Relaxed structures: SeS2

The crystal structure of SeS2 was changed from R-3m to trigonal prismatic (2H), octahedral (1T) or pyrite. The composition was held, and the atoms and the lattice relaxed within each structure's symmetry.

SeS2 (R-3m), unstable to distortion according to a learned potential, relaxed in PBEsol+D3(BJ) (GPAW):
{"group": "R-3m", "cell": {"a": 3.485, "c": 16.726}, "sites": [["S", "6c", 0, 0, 0.2454], ["Se", "3a", 0, 0, 0]]}

SeS2 (P63/mmc), unstable to distortion according to a learned potential, relaxed in r2SCAN+D3(BJ) (VASP):
{"group": "P6_3/mmc", "cell": {"a": 3.413, "c": 12.497}, "sites": [["S", "4f", "1/3", "2/3", 0.619], ["Se", "2c", "1/3", "2/3", 0.25]]}

SeS2 (P63/mmc), unstable to distortion according to a learned potential, relaxed in rev-vdW-DF2 (VASP):
{"group": "P6_3/mmc", "cell": {"a": 3.434, "c": 12.29}, "sites": [["S", "4f", "1/3", "2/3", 0.6149], ["Se", "2c", "1/3", "2/3", 0.25]]}

SeS2 (P63/mmc), unstable to distortion according to a learned potential, relaxed in PBEsol+D3(BJ) (GPAW) (doubtful: it relaxed to a cell whose proportions differ from the given one's by over 8%):
{"group": "P6_3/mmc", "cell": {"a": 3.328, "c": 10.741}, "sites": [["S", "4f", "1/3", "2/3", 0.5856], ["Se", "2c", "1/3", "2/3", 0.25]]}

SeS2 (P-3m1), unstable to distortion according to a learned potential, relaxed in r2SCAN+D3(BJ) (VASP):
{"group": "P-3m1", "cell": {"a": 3.538, "c": 5.818}, "sites": [["S", "2d", "1/3", "2/3", 0.2514], ["Se", "1a", 0, 0, 0]]}

SeS2 (P-3m1), unstable to distortion according to a learned potential, relaxed in PBEsol+D3(BJ) (GPAW):
{"group": "P-3m1", "cell": {"a": 3.5, "c": 5.354}, "sites": [["S", "2d", "1/3", "2/3", 0.2749], ["Se", "1a", 0, 0, 0]]}

SeS2 (Pa-3), unstable to distortion according to a learned potential, relaxed in r2SCAN+D3(BJ) (VASP):
{"group": "Pa-3", "cell": {"a": 6.169}, "sites": [["S", "8c", 0.1539, 0.6539, 0.8461], ["Se", "4a", 0, 0, 0]]}

SeS2 (Pa-3), unstable to distortion according to a learned potential, relaxed in rev-vdW-DF2 (VASP):
{"group": "Pa-3", "cell": {"a": 6.217}, "sites": [["S", "8c", 0.1517, 0.6517, 0.8483], ["Se", "4a", 0, 0, 0]]}

SeS2 (Pa-3), unstable to distortion according to a learned potential, relaxed in PBEsol+D3(BJ) (GPAW):
{"group": "Pa-3", "cell": {"a": 6.082}, "sites": [["S", "8c", 0.1523, 0.6523, 0.8477], ["Se", "4a", 0, 0, 0]]}
